Crystal record: V2CoNiSiGe (I212121)

This crystal was modelled from V2CoNiSi2 (P-4m2; itself made from NiSi2 by substitution) by replacing 50% of the Si by Ge in an ordered pattern.

The DFT code relaxed the cell in PBE, with the DFT code's soft PAW datasets, plane waves to 420 eV, Gaussian smearing of 0.1 eV. That geometry also served for r2SCAN. A copy was also relaxed with the machine-learned potential SevenNet-l3i5.

Computing times, on virtual CPUs of a shared Intel Xeon (Granite Rapids) server
Method | k-points | One run
PBE | 6×6×6 | 66 s on 12 CPUs
r2SCAN | 6×6×6 | 3.8 min on 4 CPUs
SevenNet-l3i5 | n/a | under 1 s on 1 CPU
One run is the wall time to compute the 12-atom cell from scratch, at fixed geometry with those k-points, plus any analysis of its bands, orbitals and charges, which differs between methods.

The density of states is a broadened average over interpolated bands, and can be 20% or more from the value at the Fermi level itself. The orbitals' densities at the program's own Fermi level add up to more than the PBE density of states. Two such values in three are over 10% too low, and some by half. The spins were started parallel, and another order may lie lower. The k-mesh alone can make changes of about 3% in the density of states, so its trend here is hardly resolved.

The crystal is orthorhombic (I212121). Its primitive cell in extended XYZ format, in Å:
12
Lattice="-3.886 3.886 0 -3.8857 -3.8857 0 0.0002 -3.8858 5.5026" pbc="T T T"
Ge -5.829 0 1.4
Ge -3.886 -5.829 4.103
Si -1.943 0 1.389
Si -3.886 -1.943 4.113
V -1.943 -3.886 4.192
V -5.829 -3.886 4.171
V -3.886 -1.943 1.331
V -3.886 1.943 1.311
Co -0.034 -0.034 0
Co -3.852 0.034 0
Ni -1.979 -1.906 2.751
Ni -5.792 -1.979 2.751

At 0 K, SevenNet-l3i5 finds no imaginary vibration in a supercell of 48 atoms.

Property | PBE | SevenNet-l3i5 | r2SCAN
Formation energy (eV/atom) | −0.369 | −0.346 | n/a
Spin moment per atom (μB) | 0.14 | n/a | 0.17
Volume per atom (Å³) | 13.85 | 13.87 | n/a
Bulk modulus (GPa) | n/a | 215 | n/a
Density of states within 0.4 eV of E_F (states/eV per atom) | 0.72 | n/a | 0.50

It has no band gap in PBE, and the states at the Fermi level are mainly V d.